Computed properties of Ta6MoW4Cu (Imm2)

Ta6MoW4Cu was built from Ta6Mo5Co (Immm) by replacing 80% of the Mo by W in an ordered pattern, then replacing Co by Cu.

r2SCAN: meta-GGA DFT (our DFT code), gave the structure
HSE06: hybrid DFT (our DFT code), relaxed for itself
MACE-MPA-0: machine-learned potential, relaxed for itself
BEEF-vdW: plane-wave DFT (VASP), relaxed for itself

Computing times, on virtual CPUs of a shared AMD EPYC server
Method | k-points | One run
r2SCAN (our DFT code) | 7×7×7 | 4.4 min on 1 CPU
BEEF-vdW (VASP) | 7×7×7 | not given
HSE06 (our DFT code) | 7×7×7 | 1.7 min on 16 CPUs
MACE-MPA-0 | n/a | under 1 s on 1 CPU
One run is the wall time to compute the 12-atom cell from scratch, at fixed geometry with those k-points, plus any analysis of its bands, orbitals and charges, which differs between methods.

HSE06 tends to make a metal's bands too wide and its moments too large, so a GGA is often nearer to measurement. BEEF-vdW is a GGA with nonlocal correlation for dispersion forces, fitted with surface chemistry in mind. The density of states is a broadened average over interpolated bands, and can be 20% or more from the value at the Fermi level itself.

The crystal is orthorhombic (Imm2). Its primitive cell in extended XYZ format, in Å:
12
Lattice="-4.5247 0 0 0 6.4216 0 2.2624 -3.2108 -6.829" pbc="T T T"
Cu -2.262 3.211 -0.005
W 0 3.211 -6.82
W -2.262 3.211 -4.552
W 0 3.211 -2.231
W -2.262 0 -4.606
Mo 0 0 -2.275
Ta 0 1.579 -0.004
Ta 0 4.843 -0.004
Ta -2.262 4.825 -2.278
Ta 0 -1.607 -4.546
Ta -2.262 1.597 -2.278
Ta 0 1.607 -4.546

Formation energy (eV/atom): r2SCAN gives −0.039, HSE06 gives −0.031, MACE-MPA-0 gives −0.061, BEEF-vdW gives −0.028
Volume per atom (Å³): r2SCAN gives 16.54, HSE06 gives 16.52, MACE-MPA-0 gives 16.77, BEEF-vdW gives 16.88
Bulk modulus (GPa): MACE-MPA-0 gives 271
Density of states within 0.4 eV of E_F (states/eV per atom): r2SCAN gives 0.72, HSE06 gives 0.62, BEEF-vdW gives 0.79

It has no band gap in r2SCAN, and the states at the Fermi level are mainly Ta d and W d. It has none in HSE06 either.

At 0 K, MACE-MPA-0 finds no imaginary vibration in a supercell of 48 atoms.